Relaxed structures: PdSeS

In PdSeS, a fraction x of the Se atoms was replaced by Te. Every composition used one cell of 12 atoms with 4 of these sites, and the atoms and the lattice relaxed.

Pd2TeSeS2 (P21), relaxed in PBEsol (VASP):
{"group": "P2_1", "cell": {"a": 5.766, "b": 7.323, "c": 5.855, "beta": 90.41}, "sites": [["Pd", "2a", 0.2272, 0.0123, 0.0025], ["Pd", "2a", 0.2536, 0.5083, 0.5043], ["S", "2a", 0.1225, 0.0831, 0.6228], ["S", "2a", 0.1459, 0.597, 0.8741], ["Se", "2a", 0.3473, 0.9119, 0.3889], ["Te", "2a", 0.3687, 0.3873, 0.1094]]}

PdTeS (Pca21), relaxed in PBEsol (VASP):
{"group": "Pca2_1", "cell": {"a": 6.01, "b": 5.909, "c": 7.24}, "sites": [["Pd", "4a", 0.0013, 0.7605, 0.4826], ["S", "4a", 0.1308, 0.1307, 0.4093], ["Te", "4a", 0.1099, 0.6408, 0.1081]]}
